Relaxed structures: Ta3NbC4

In Ta3NbC4, one Ta atom in 12 (site 2 of 2) was replaced by Mo, Sn or Pb. All runs used one cell of 32 atoms, in which the atoms and the lattice relaxed.

Ta3NbC4 (Cmmm), relaxed in r2SCAN:
{"group": "Cmmm", "cell": {"a": 6.313, "b": 8.946, "c": 3.157}, "sites": [["C", "4g", 0.247, 0.5, 0], ["C", "4j", 0, 0.2515, 0.5], ["Nb", "2d", 0, 0, 0.5], ["Ta", "2c", 0, 0.5, 0.5], ["Ta", "4e", 0.25, 0.25, 0]]}

Mo substituting for Ta (site 2 of 2) in Ta3NbC4 (Cmmm), 1 in 12, relaxed in r2SCAN:
32
Lattice="-6.3109 0.0001 0 3.1555 -4.4612 6.3113 3.1554 4.4611 6.3113" pbc="T T T"
Mo -3.063 0.003 1.57
Nb -0.047 -0.001 1.57
Ta -4.729 -2.205 3.14
C -4.721 0 3.142
Ta -4.729 2.205 3.14
Ta -1.585 2.215 3.133
C -1.577 0 3.176
C -3.156 -2.215 4.729
C 0 -2.247 4.723
Ta -3.147 0.001 4.706
C -3.156 2.215 4.729
C 0 2.246 4.723
Nb -0.032 -0.002 4.765
Ta -1.574 -2.257 6.312
Ta 1.57 -2.246 6.319
C -1.604 0 6.305
C 1.597 0 6.294
Ta 1.57 2.245 6.319
Ta -1.573 2.256 6.312
C -0.004 -2.236 7.882
C 3.155 -2.224 7.882
Nb -0.006 -0.002 7.882
Ta 3.174 0 7.882
C -0.004 2.236 7.882
C 3.155 2.223 7.882
Ta 1.57 2.245 9.445
C 1.597 0 9.469
C 4.707 0 9.458
Nb -0.032 -0.002 10.998
Ta 3.164 0.001 11.057
C 1.59 0 12.621
C 4.734 0 12.587

Mo substituting for Ta (site 2 of 2) in Ta3NbC4 (Cmmm), 1 in 12, relaxed in PBEsol:
32
Lattice="-6.2714 0 0 3.1357 -4.4373 6.2746 3.1357 4.4373 6.2746" pbc="T T T"
Mo -3.101 -0.001 1.561
Nb -0.018 0 1.561
Ta -4.7 -2.204 3.122
Ta -1.573 -2.207 3.12
C -4.694 0 3.125
C -1.572 0 3.138
Ta -4.7 2.203 3.122
Ta -1.573 2.207 3.12
C -3.136 -2.206 4.701
C 0 -2.231 4.696
Ta -3.131 0 4.68
Nb -0.011 0 4.725
C -3.136 2.206 4.701
C 0 2.231 4.696
Ta -1.564 -2.234 6.275
Ta 1.563 -2.231 6.277
C -1.586 0 6.264
C 1.584 0 6.259
Ta -1.564 2.234 6.275
Ta 1.563 2.23 6.277
C -0.002 -2.226 7.836
C 3.136 -2.213 7.836
Nb -0.003 0 7.836
Ta 3.141 -0.001 7.836
C -0.001 2.226 7.836
C 3.136 2.213 7.836
C 1.584 0 9.412
C 4.685 0 9.408
Nb -0.011 0 10.946
Ta 3.14 0 10.991
C 1.577 0 12.547
C 4.699 0 12.534

Sn substituting for Ta (site 2 of 2) in Ta3NbC4 (Cmmm), 1 in 12, relaxed in r2SCAN:
{"group": "Immm", "cell": {"a": 6.348, "b": 8.97, "c": 12.666}, "sites": [["C", "4g", 0, 0.2506, 0], ["C", "4h", 0, 0.2506, 0.5], ["C", "8l", 0, 0.2509, 0.2505], ["C", "8m", 0.2471, 0.5, 0.124], ["C", "8m", 0.2491, 0, 0.1269], ["Nb", "2a", 0, 0, 0], ["Nb", "2c", 0, 0, 0.5], ["Nb", "4i", 0, 0, 0.2534], ["Sn", "2b", 0, 0.5, 0.5], ["Ta", "2d", 0, 0.5, 0], ["Ta", "4j", 0, 0.5, 0.2476], ["Ta", "16o", 0.2483, 0.2546, 0.1271]]}

Sn substituting for Ta (site 2 of 2) in Ta3NbC4 (Cmmm), 1 in 12, relaxed in PBEsol:
{"group": "Immm", "cell": {"a": 6.317, "b": 8.919, "c": 12.594}, "sites": [["C", "4g", 0, 0.25, 0], ["C", "4h", 0, 0.2505, 0.5], ["C", "8l", 0, 0.2507, 0.2494], ["C", "8m", 0.2479, 0.5, 0.3761], ["C", "8m", 0.2485, 0, 0.3728], ["Nb", "2a", 0, 0, 0], ["Nb", "2c", 0, 0, 0.5], ["Nb", "4i", 0, 0, 0.2467], ["Sn", "2d", 0, 0.5, 0], ["Ta", "2b", 0, 0.5, 0.5], ["Ta", "4j", 0, 0.5, 0.2528], ["Ta", "16o", 0.248, 0.2539, 0.3733]]}

Pb substituting for Ta (site 2 of 2) in Ta3NbC4 (Cmmm), 1 in 12, relaxed in r2SCAN:
{"group": "Immm", "cell": {"a": 6.383, "b": 9.008, "c": 12.72}, "sites": [["C", "4g", 0, 0.243, 0], ["C", "4h", 0, 0.2502, 0.5], ["C", "8l", 0, 0.2512, 0.2489], ["C", "8m", 0.2408, 0, 0.369], ["C", "8m", 0.2465, 0.5, 0.3766], ["Nb", "2a", 0, 0, 0], ["Nb", "2c", 0, 0, 0.5], ["Nb", "4i", 0, 0, 0.2438], ["Pb", "2d", 0, 0.5, 0], ["Ta", "2b", 0, 0.5, 0.5], ["Ta", "4j", 0, 0.5, 0.2538], ["Ta", "16o", 0.2468, 0.2552, 0.3719]]}

Pb substituting for Ta (site 2 of 2) in Ta3NbC4 (Cmmm), 1 in 12, relaxed in PBEsol:
{"group": "Immm", "cell": {"a": 6.347, "b": 8.956, "c": 12.645}, "sites": [["C", "4g", 0, 0.2502, 0], ["C", "4h", 0, 0.2432, 0.5], ["C", "8l", 0, 0.2508, 0.2512], ["C", "8m", 0.2409, 0, 0.131], ["C", "8m", 0.2472, 0.5, 0.1234], ["Nb", "2a", 0, 0, 0], ["Nb", "2c", 0, 0, 0.5], ["Nb", "4i", 0, 0, 0.2562], ["Pb", "2b", 0, 0.5, 0.5], ["Ta", "2d", 0, 0.5, 0], ["Ta", "4j", 0, 0.5, 0.246], ["Ta", "16o", 0.2467, 0.2546, 0.1276]]}
